Relaxed structures: Au2Ag8Zn

Films of Au2Ag8Zn were cut with (001) or (110) faces. Each has the bulk's composition, and bare surfaces. Indices refer to the conventional cell of the ordered crystal (C2/m). The in-plane lattice was held at the bulk's, and all atoms relaxed.

Au2Ag8Zn (C2/m), relaxed in PBEsol:
{"group": "C2/m", "cell": {"a": 14.596, "b": 4.025, "c": 6.392, "beta": 105.2}, "sites": [["Ag", "4i", 0.045, 0.5, 0.7309], ["Ag", "4i", 0.0895, 0, 0.4488], ["Ag", "4i", 0.134, 0.5, 0.1777], ["Ag", "4i", 0.1804, 0, 0.9097], ["Au", "4i", 0.2262, 0.5, 0.6364], ["Zn", "2a", 0, 0, 0]]}

The (001) surface of Au2Ag8Zn (C2/m), 12.3 Å film, relaxed in r2SCAN:
22
Lattice="4.0739 0 0 -2.0369 7.3786 0 0 0 24.6646" pbc="T T F"
Ag 2.037 5.152 6.608
Au 2.037 2.317 7.082
Ag 0 6.859 7.511
Ag 0 4.026 8.099
Ag 0 1.111 8.603
Zn 2.037 5.763 9.231
Ag 2.037 2.933 9.831
Ag 2.037 0.048 10.337
Ag 0 4.622 10.887
Au 0 1.782 11.472
Ag 2.037 6.292 11.994
Ag 2.037 3.49 12.67
Au 2.037 0.621 13.193
Ag 0 5.16 13.778
Ag 0 2.356 14.328
Ag 2.037 6.849 14.833
Zn 2.037 4.019 15.433
Ag 2.037 1.292 16.062
Ag 0 5.756 16.566
Ag 0 2.923 17.153
Au 0 0.087 17.582
Ag 2.037 4.63 18.057

The (001) surface of Au2Ag8Zn (C2/m), 12.3 Å film, relaxed in PBEsol:
22
Lattice="4.0249 0 0 -2.0124 7.2983 0 0 0 24.6646" pbc="T T F"
Ag 2.012 5.107 6.661
Au 2.012 2.309 7.13
Ag 0 6.802 7.557
Ag 0 3.995 8.15
Ag 0 1.121 8.643
Zn 2.012 5.706 9.264
Ag 2.012 2.898 9.855
Ag 2.012 0.049 10.355
Ag 0 4.571 10.91
Au 0 1.762 11.484
Ag 2.012 6.227 12
Ag 2.012 3.448 12.665
Au 2.012 0.616 13.18
Ag 0 5.105 13.755
Ag 0 2.328 14.31
Ag 2.012 6.778 14.81
Zn 2.012 3.97 15.4
Ag 2.012 1.257 16.021
Ag 0 5.681 16.515
Ag 0 2.873 17.108
Au 0 0.069 17.534
Ag 2.012 4.569 18.004

The (110) surface of Au2Ag8Zn (C2/m), 7.8 Å film, relaxed in r2SCAN:
22
Lattice="6.4662 -0.0156 0 -1.9313 7.407 0 0 0 20.412" pbc="T T F"
Ag -0.116 7.32 6.644
Ag 3.856 6.04 6.937
Au 1.27 4.897 7.261
Ag 5.23 3.526 7.562
Ag 2.506 2.387 7.817
Zn -0.022 1.139 8.214
Ag 1.991 7.393 8.511
Ag -0.673 6.031 8.996
Au 3.221 4.723 9.349
Ag 0.642 3.47 9.716
Ag 4.523 2.287 10.011
Ag 1.935 1.056 10.401
Ag 3.885 7.28 10.696
Au 1.306 6.027 11.063
Ag 5.199 4.719 11.416
Ag 2.535 3.358 11.901
Zn 0.013 2.22 12.198
Ag 3.952 0.957 12.595
Ag -0.703 7.224 12.85
Au 3.257 5.853 13.151
Ag 0.671 4.71 13.475
Ag 4.642 3.431 13.768

The (110) surface of Au2Ag8Zn (C2/m), 7.8 Å film, relaxed in PBEsol:
22
Lattice="6.392 -0.0096 0 -1.9025 7.3277 0 0 0 20.412" pbc="T T F"
Ag -0.095 7.237 6.674
Ag 3.822 5.975 6.965
Au 1.26 4.834 7.293
Ag 5.166 3.496 7.593
Ag 2.487 2.357 7.849
Zn -0.013 1.123 8.251
Ag 1.976 7.302 8.539
Ag -0.657 5.967 9.006
Au 3.186 4.679 9.354
Ag 0.634 3.44 9.717
Ag 4.469 2.266 10.019
Ag 1.917 1.049 10.393
Ag 3.851 7.202 10.695
Au 1.299 5.963 11.058
Ag 5.141 4.675 11.406
Ag 2.509 3.34 11.873
Zn 0.008 2.201 12.161
Ag 3.9 0.958 12.563
Ag -0.682 7.146 12.819
Au 3.224 5.808 13.119
Ag 0.662 4.667 13.447
Ag 4.579 3.405 13.738
